Relaxed structures: PtB

Films of PtB with (100) faces were cut to different thicknesses. Each has the bulk's composition, and bare surfaces. The in-plane lattice was held at the bulk's, and all atoms relaxed.

PtB (I4/mmm), relaxed in r2SCAN+D3(BJ)-ATM+SOC:
{"group": "I4/mmm", "cell": {"a": 3.804, "c": 7.502}, "sites": [["B", "4e", 0, 0, 0.1134], ["Pt", "4d", 0, 0.5, 0.25]]}

The (100) surface of PtB (I4/mmm), 3.8 Å film, relaxed in r2SCAN:
8
Lattice="7.5085 0 0 0 3.8173 0 0 0 14.898" pbc="T T F"
Pt 2.082 0 6.513
Pt 5.426 0 6.513
B 2.93 1.909 6.763
B 4.579 1.909 6.763
B 0.825 0 8.135
B 6.684 0 8.135
Pt 1.672 1.909 8.385
Pt 5.837 1.909 8.385

The (100) surface of PtB (I4/mmm), 3.8 Å film, relaxed in PBEsol:
8
Lattice="7.5204 0 0 0 3.7957 0 0 0 14.898" pbc="T T F"
Pt 2.16 0 6.532
Pt 5.361 0 6.532
B 2.945 1.898 6.828
B 4.575 1.898 6.828
B 0.815 0 8.07
B 6.705 0 8.07
Pt 1.601 1.898 8.366
Pt 5.92 1.898 8.366

The (100) surface of PtB (I4/mmm), 3.8 Å film, relaxed in r2SCAN+D3(BJ)-ATM+SOC:
8
Lattice="7.5013 0 0 0 3.8038 0 0 0 14.898" pbc="T T F"
Pt 2.075 0 6.513
Pt 5.427 0 6.513
B 2.927 1.902 6.756
B 4.574 1.902 6.756
B 0.824 0 8.142
B 6.677 0 8.142
Pt 1.676 1.902 8.385
Pt 5.825 1.902 8.385

The (100) surface of PtB (I4/mmm), 5.7 Å film, relaxed in r2SCAN:
12
Lattice="7.5085 0 0 0 3.8173 0 0 0 16.796" pbc="T T F"
Pt 2.011 0 6.542
Pt 5.497 0 6.542
B 2.917 1.909 6.608
B 4.592 1.909 6.608
B 0.849 0 8.398
B 6.659 0 8.398
Pt 1.794 1.909 8.398
Pt 5.715 1.909 8.398
B 2.917 1.909 10.188
B 4.592 1.909 10.188
Pt 2.011 0 10.254
Pt 5.497 0 10.254

The (100) surface of PtB (I4/mmm), 5.7 Å film, relaxed in PBEsol:
12
Lattice="7.5204 0 0 0 3.7957 0 0 0 16.796" pbc="T T F"
Pt 2.024 0 6.552
Pt 5.497 0 6.552
B 2.922 1.898 6.617
B 4.598 1.898 6.617
B 0.849 0 8.398
B 6.671 0 8.398
Pt 1.795 1.898 8.398
Pt 5.726 1.898 8.398
Pt 2.024 0 10.244
Pt 5.497 0 10.244
B 2.922 1.898 10.179
B 4.598 1.898 10.179

The (100) surface of PtB (I4/mmm), 5.7 Å film, relaxed in r2SCAN+D3(BJ)-ATM+SOC:
12
Lattice="7.5013 0 0 0 3.8038 0 0 0 16.796" pbc="T T F"
Pt 2 0 6.543
Pt 5.501 0 6.543
B 2.914 1.902 6.598
B 4.588 1.902 6.598
B 0.847 0 8.398
B 6.654 0 8.398
Pt 1.806 1.902 8.398
Pt 5.695 1.902 8.398
B 2.914 1.902 10.198
B 4.588 1.902 10.198
Pt 2 0 10.253
Pt 5.501 0 10.253

The (100) surface of PtB (I4/mmm), 7.6 Å film, relaxed in r2SCAN:
16
Lattice="7.5085 0 0 0 3.8173 0 0 0 18.694" pbc="T T F"
Pt 2.03 0 6.529
Pt 5.479 0 6.529
B 2.917 1.909 6.569
B 4.591 1.909 6.569
B 0.855 0 8.301
B 6.654 0 8.301
Pt 1.879 1.909 8.412
Pt 5.629 1.909 8.412
Pt 1.875 0 10.282
Pt 5.634 0 10.282
B 2.9 1.909 10.393
B 4.609 1.909 10.393
B 0.837 0 12.125
B 6.671 0 12.125
Pt 1.725 1.909 12.165
Pt 5.784 1.909 12.165

The (100) surface of PtB (I4/mmm), 7.6 Å film, relaxed in PBEsol:
16
Lattice="7.5204 0 0 0 3.7957 0 0 0 18.694" pbc="T T F"
Pt 2.049 0 6.547
Pt 5.471 0 6.547
B 2.923 1.898 6.582
B 4.597 1.898 6.582
B 0.854 0 8.307
B 6.666 0 8.307
Pt 1.885 1.898 8.418
Pt 5.636 1.898 8.418
Pt 1.876 0 10.276
Pt 5.645 0 10.276
B 2.906 1.898 10.387
B 4.614 1.898 10.387
B 0.837 0 12.112
B 6.683 0 12.112
Pt 1.711 1.898 12.147
Pt 5.809 1.898 12.147

The (100) surface of PtB (I4/mmm), 7.6 Å film, relaxed in r2SCAN+D3(BJ)-ATM+SOC:
16
Lattice="7.5013 0 0 0 3.8038 0 0 0 18.694" pbc="T T F"
Pt 2.019 0 6.533
Pt 5.482 0 6.533
B 2.915 1.902 6.569
B 4.586 1.902 6.569
B 0.851 0 8.308
B 6.65 0 8.308
Pt 1.883 1.902 8.415
Pt 5.618 1.902 8.415
Pt 1.868 0 10.279
Pt 5.634 0 10.279
B 2.9 1.902 10.386
B 4.602 1.902 10.386
B 0.835 0 12.125
B 6.666 0 12.125
Pt 1.732 1.902 12.161
Pt 5.77 1.902 12.161

The (100) surface of PtB (I4/mmm), 9.5 Å film, relaxed in r2SCAN:
20
Lattice="7.5085 0 0 0 3.8173 0 0 0 20.592" pbc="T T F"
Pt 2.044 0 6.531
Pt 5.464 0 6.531
B 2.919 1.909 6.573
B 4.589 1.909 6.573
B 0.851 0 8.285
B 6.657 0 8.285
Pt 1.845 1.909 8.404
Pt 5.664 1.909 8.404
Pt 1.817 0 10.296
Pt 5.691 0 10.296
B 2.896 1.909 10.296
B 4.613 1.909 10.296
Pt 1.845 1.909 12.188
Pt 5.664 1.909 12.188
B 0.851 0 12.307
B 6.657 0 12.307
B 2.919 1.909 14.019
B 4.589 1.909 14.019
Pt 2.044 0 14.061
Pt 5.464 0 14.061

The (100) surface of PtB (I4/mmm), 9.5 Å film, relaxed in PBEsol:
20
Lattice="7.5204 0 0 0 3.7957 0 0 0 20.592" pbc="T T F"
Pt 2.065 0 6.554
Pt 5.455 0 6.554
B 2.926 1.898 6.596
B 4.594 1.898 6.596
B 0.85 0 8.293
B 6.67 0 8.293
Pt 1.846 1.898 8.415
Pt 5.674 1.898 8.415
Pt 1.811 0 10.296
Pt 5.71 0 10.296
B 2.901 1.898 10.296
B 4.62 1.898 10.296
Pt 1.846 1.898 12.177
Pt 5.674 1.898 12.177
B 0.85 0 12.299
B 6.67 0 12.299
Pt 2.065 0 14.038
Pt 5.455 0 14.038
B 2.926 1.898 13.996
B 4.594 1.898 13.996

The (100) surface of PtB (I4/mmm), 9.5 Å film, relaxed in r2SCAN+D3(BJ)-ATM+SOC:
20
Lattice="7.5013 0 0 0 3.8038 0 0 0 20.592" pbc="T T F"
Pt 2.035 0 6.538
Pt 5.466 0 6.538
B 2.917 1.902 6.576
B 4.584 1.902 6.576
B 0.849 0 8.295
B 6.653 0 8.295
Pt 1.849 1.902 8.41
Pt 5.652 1.902 8.41
Pt 1.816 0 10.296
Pt 5.685 0 10.296
B 2.896 1.902 10.296
B 4.605 1.902 10.296
Pt 1.849 1.902 12.182
Pt 5.652 1.902 12.182
B 0.849 0 12.297
B 6.653 0 12.297
B 2.917 1.902 14.016
B 4.584 1.902 14.016
Pt 2.035 0 14.054
Pt 5.466 0 14.054
